Relaxed structures: Li2CdSiSe4

In Li2CdSiSe4, every Cd atom was replaced by Mg, Ca, Zn or Hg. Each began in the structure of Li2CdSiSe4, and the atoms and the lattice relaxed within its symmetry.

Li2CdSiSe4 (I-4), relaxed in LDA (GPAW):
{"group": "I-4", "cell": {"a": 5.811, "c": 10.883}, "sites": [["Cd", "2b", 0, 0, 0.5], ["Li", "2a", 0, 0, 0], ["Li", "2d", 0, 0.5, 0.75], ["Se", "8g", 0.2195, 0.7393, 0.1339], ["Si", "2c", 0, 0.5, 0.25]]}

Li2CdSiSe4 (I-4), relaxed in OFR2 (VASP):
{"group": "I-4", "cell": {"a": 5.876, "c": 10.999}, "sites": [["Cd", "2b", 0, 0, 0.5], ["Li", "2a", 0, 0, 0], ["Li", "2d", 0, 0.5, 0.75], ["Se", "8g", 0.2171, 0.7388, 0.1347], ["Si", "2c", 0, 0.5, 0.25]]}

Li2CdSiSe4 (I-4), relaxed in r2SCAN50 (our DFT code):
{"group": "I-4", "cell": {"a": 5.883, "c": 10.993}, "sites": [["Cd", "2b", 0, 0, 0.5], ["Li", "2a", 0, 0, 0], ["Li", "2d", 0, 0.5, 0.75], ["Se", "8g", 0.2155, 0.7337, 0.1351], ["Si", "2c", 0, 0.5, 0.25]]}

Li2MgSiSe4 (I-4), relaxed in PBEsol (our DFT code):
{"group": "I-4", "cell": {"a": 5.884, "c": 10.828}, "sites": [["Li", "2a", 0, 0, 0], ["Li", "2d", 0, 0.5, 0.75], ["Mg", "2b", 0, 0, 0.5], ["Se", "8g", 0.2218, 0.7317, 0.1315], ["Si", "2c", 0, 0.5, 0.25]]}

Li2MgSiSe4 (I-4), relaxed in r2SCAN (our DFT code):
{"group": "I-4", "cell": {"a": 5.908, "c": 10.903}, "sites": [["Li", "2a", 0, 0, 0], ["Li", "2d", 0, 0.5, 0.75], ["Mg", "2b", 0, 0, 0.5], ["Se", "8g", 0.2219, 0.7284, 0.1317], ["Si", "2c", 0, 0.5, 0.25]]}

Li2MgSiSe4 (I-4), relaxed in LDA (GPAW):
{"group": "I-4", "cell": {"a": 5.806, "c": 10.754}, "sites": [["Li", "2a", 0, 0, 0], ["Li", "2d", 0, 0.5, 0.75], ["Mg", "2b", 0, 0, 0.5], ["Se", "8g", 0.2231, 0.7339, 0.1312], ["Si", "2c", 0, 0.5, 0.25]]}

Li2MgSiSe4 (I-4), relaxed in OFR2 (VASP):
{"group": "I-4", "cell": {"a": 5.861, "c": 10.811}, "sites": [["Li", "2a", 0, 0, 0], ["Li", "2d", 0, 0.5, 0.75], ["Mg", "2b", 0, 0, 0.5], ["Se", "8g", 0.2231, 0.7318, 0.1312], ["Si", "2c", 0, 0.5, 0.25]]}

Li2MgSiSe4 (I-4), relaxed in r2SCAN50 (our DFT code):
{"group": "I-4", "cell": {"a": 5.863, "c": 10.835}, "sites": [["Li", "2a", 0, 0, 0], ["Li", "2d", 0, 0.5, 0.75], ["Mg", "2b", 0, 0, 0.5], ["Se", "8g", 0.2211, 0.7275, 0.1321], ["Si", "2c", 0, 0.5, 0.25]]}

Li2CaSiSe4 (I-4), relaxed in PBEsol (our DFT code):
{"group": "I-4", "cell": {"a": 5.957, "c": 11.515}, "sites": [["Ca", "2b", 0, 0, 0.5], ["Li", "2a", 0, 0, 0], ["Li", "2d", 0, 0.5, 0.75], ["Se", "8g", 0.2023, 0.7448, 0.1392], ["Si", "2c", 0, 0.5, 0.25]]}

Li2CaSiSe4 (I-4), relaxed in r2SCAN (our DFT code):
{"group": "I-4", "cell": {"a": 6.009, "c": 11.573}, "sites": [["Ca", "2b", 0, 0, 0.5], ["Li", "2a", 0, 0, 0], ["Li", "2d", 0, 0.5, 0.75], ["Se", "8g", 0.201, 0.7417, 0.1395], ["Si", "2c", 0, 0.5, 0.25]]}

Li2CaSiSe4 (I-4), relaxed in LDA (GPAW):
{"group": "I-4", "cell": {"a": 5.867, "c": 11.473}, "sites": [["Ca", "2b", 0, 0, 0.5], ["Li", "2a", 0, 0, 0], ["Li", "2d", 0, 0.5, 0.75], ["Se", "8g", 0.2037, 0.7474, 0.1391], ["Si", "2c", 0, 0.5, 0.25]]}

Li2CaSiSe4 (I-4), relaxed in OFR2 (VASP):
{"group": "I-4", "cell": {"a": 5.929, "c": 11.565}, "sites": [["Ca", "2b", 0, 0, 0.5], ["Li", "2a", 0, 0, 0], ["Li", "2d", 0, 0.5, 0.75], ["Se", "8g", 0.2027, 0.7457, 0.1393], ["Si", "2c", 0, 0.5, 0.25]]}

Li2CaSiSe4 (I-4), relaxed in r2SCAN50 (our DFT code):
{"group": "I-4", "cell": {"a": 5.98, "c": 11.51}, "sites": [["Ca", "2b", 0, 0, 0.5], ["Li", "2a", 0, 0, 0], ["Li", "2d", 0, 0.5, 0.75], ["Se", "8g", 0.199, 0.7414, 0.1403], ["Si", "2c", 0, 0.5, 0.25]]}

Li2ZnSiSe4 (I-4), relaxed in HSE06 (our DFT code):
{"group": "I-4", "cell": {"a": 5.858, "c": 10.649}, "sites": [["Li", "2a", 0, 0, 0], ["Li", "2d", 0, 0.5, 0.75], ["Se", "8g", 0.2234, 0.2692, 0.3708], ["Si", "2c", 0, 0.5, 0.25], ["Zn", "2b", 0, 0, 0.5]]}

Li2ZnSiSe4 (I-4), relaxed in PBEsol (our DFT code):
{"group": "I-4", "cell": {"a": 5.836, "c": 10.494}, "sites": [["Li", "2a", 0, 0, 0], ["Li", "2d", 0, 0.5, 0.75], ["Se", "8g", 0.2246, 0.2668, 0.3722], ["Si", "2c", 0, 0.5, 0.25], ["Zn", "2b", 0, 0, 0.5]]}

Li2ZnSiSe4 (I-4), relaxed in r2SCAN (our DFT code):
{"group": "I-4", "cell": {"a": 5.861, "c": 10.591}, "sites": [["Li", "2a", 0, 0, 0], ["Li", "2d", 0, 0.5, 0.75], ["Se", "8g", 0.2226, 0.268, 0.3715], ["Si", "2c", 0, 0.5, 0.25], ["Zn", "2b", 0, 0, 0.5]]}

Li2ZnSiSe4 (I-4), relaxed in LDA (GPAW):
{"group": "I-4", "cell": {"a": 5.761, "c": 10.407}, "sites": [["Li", "2a", 0, 0, 0], ["Li", "2d", 0, 0.5, 0.75], ["Se", "8g", 0.2264, 0.2651, 0.3728], ["Si", "2c", 0, 0.5, 0.25], ["Zn", "2b", 0, 0, 0.5]]}

Li2ZnSiSe4 (I-4), relaxed in OFR2 (VASP):
{"group": "I-4", "cell": {"a": 5.798, "c": 10.555}, "sites": [["Li", "2a", 0, 0, 0], ["Li", "2d", 0, 0.5, 0.75], ["Se", "8g", 0.2264, 0.2667, 0.3719], ["Si", "2c", 0, 0.5, 0.25], ["Zn", "2b", 0, 0, 0.5]]}

Li2ZnSiSe4 (I-4), relaxed in r2SCAN50 (our DFT code):
{"group": "I-4", "cell": {"a": 5.821, "c": 10.547}, "sites": [["Li", "2a", 0, 0, 0], ["Li", "2d", 0, 0.5, 0.75], ["Se", "8g", 0.2225, 0.2699, 0.3708], ["Si", "2c", 0, 0.5, 0.25], ["Zn", "2b", 0, 0, 0.5]]}

Li2HgSiSe4 (I-4), relaxed in PBEsol (our DFT code) (doubtful: two programs disagree under PBEsol):
{"group": "I-4", "cell": {"a": 5.878, "c": 11.076}, "sites": [["Hg", "2b", 0, 0, 0.5], ["Li", "2a", 0, 0, 0], ["Li", "2d", 0, 0.5, 0.75], ["Se", "8g", 0.2169, 0.7395, 0.1357], ["Si", "2c", 0, 0.5, 0.25]]}

Li2HgSiSe4 (I-4), relaxed in r2SCAN (our DFT code) (doubtful: two programs disagree under PBEsol):
{"group": "I-4", "cell": {"a": 5.917, "c": 11.155}, "sites": [["Hg", "2b", 0, 0, 0.5], ["Li", "2a", 0, 0, 0], ["Li", "2d", 0, 0.5, 0.75], ["Se", "8g", 0.2149, 0.7375, 0.1362], ["Si", "2c", 0, 0.5, 0.25]]}

Li2HgSiSe4 (I-4), relaxed in LDA (GPAW):
{"group": "I-4", "cell": {"a": 5.806, "c": 10.989}, "sites": [["Hg", "2b", 0, 0, 0.5], ["Li", "2a", 0, 0, 0], ["Li", "2d", 0, 0.5, 0.75], ["Se", "8g", 0.2175, 0.7422, 0.1354], ["Si", "2c", 0, 0.5, 0.25]]}

Li2HgSiSe4 (I-4), relaxed in OFR2 (VASP):
{"group": "I-4", "cell": {"a": 5.864, "c": 11.093}, "sites": [["Hg", "2b", 0, 0, 0.5], ["Li", "2a", 0, 0, 0], ["Li", "2d", 0, 0.5, 0.75], ["Se", "8g", 0.2157, 0.7415, 0.1361], ["Si", "2c", 0, 0.5, 0.25]]}

Li2HgSiSe4 (I-4), relaxed in r2SCAN50 (our DFT code):
{"group": "I-4", "cell": {"a": 5.874, "c": 11.006}, "sites": [["Hg", "2b", 0, 0, 0.5], ["Li", "2a", 0, 0, 0], ["Li", "2d", 0, 0.5, 0.75], ["Se", "8g", 0.2156, 0.7351, 0.1358], ["Si", "2c", 0, 0.5, 0.25]]}

Li2ZnSiSe4 (I-4), held on the lattice of Li2CdSiSe4, relaxed in HSE06 (our DFT code):
{"group": "I-4", "cell": {"a": 5.921, "c": 11.108}, "sites": [["Li", "2a", 0, 0, 0], ["Li", "2d", 0, 0.5, 0.75], ["Se", "8g", 0.2175, 0.2695, 0.3696], ["Si", "2c", 0, 0.5, 0.25], ["Zn", "2b", 0, 0, 0.5]]}

Li2ZnSiSe4 (I-4), held on the lattice of Li2CdSiSe4, relaxed in PBEsol (our DFT code):
{"group": "I-4", "cell": {"a": 5.888, "c": 10.987}, "sites": [["Li", "2a", 0, 0, 0], ["Li", "2d", 0, 0.5, 0.75], ["Se", "8g", 0.2188, 0.2668, 0.371], ["Si", "2c", 0, 0.5, 0.25], ["Zn", "2b", 0, 0, 0.5]]}

Li2ZnSiSe4 (I-4), held on the lattice of Li2CdSiSe4, relaxed in r2SCAN (our DFT code):
{"group": "I-4", "cell": {"a": 5.925, "c": 11.079}, "sites": [["Li", "2a", 0, 0, 0], ["Li", "2d", 0, 0.5, 0.75], ["Se", "8g", 0.2164, 0.2682, 0.3703], ["Si", "2c", 0, 0.5, 0.25], ["Zn", "2b", 0, 0, 0.5]]}

Li2ZnSiSe4 (I-4), held on the lattice of Li2CdSiSe4, relaxed in LDA (GPAW):
{"group": "I-4", "cell": {"a": 5.811, "c": 10.882}, "sites": [["Li", "2a", 0, 0, 0], ["Li", "2d", 0, 0.5, 0.75], ["Se", "8g", 0.2207, 0.2652, 0.3717], ["Si", "2c", 0, 0.5, 0.25], ["Zn", "2b", 0, 0, 0.5]]}

Li2ZnSiSe4 (I-4), held on the lattice of Li2CdSiSe4, relaxed in OFR2 (VASP):
{"group": "I-4", "cell": {"a": 5.875, "c": 11.001}, "sites": [["Li", "2a", 0, 0, 0], ["Li", "2d", 0, 0.5, 0.75], ["Se", "8g", 0.2199, 0.2671, 0.3709], ["Si", "2c", 0, 0.5, 0.25], ["Zn", "2b", 0, 0, 0.5]]}

Li2ZnSiSe4 (I-4), held on the lattice of Li2CdSiSe4, relaxed in r2SCAN50 (our DFT code):
{"group": "I-4", "cell": {"a": 5.883, "c": 10.992}, "sites": [["Li", "2a", 0, 0, 0], ["Li", "2d", 0, 0.5, 0.75], ["Se", "8g", 0.2164, 0.2701, 0.3696], ["Si", "2c", 0, 0.5, 0.25], ["Zn", "2b", 0, 0, 0.5]]}
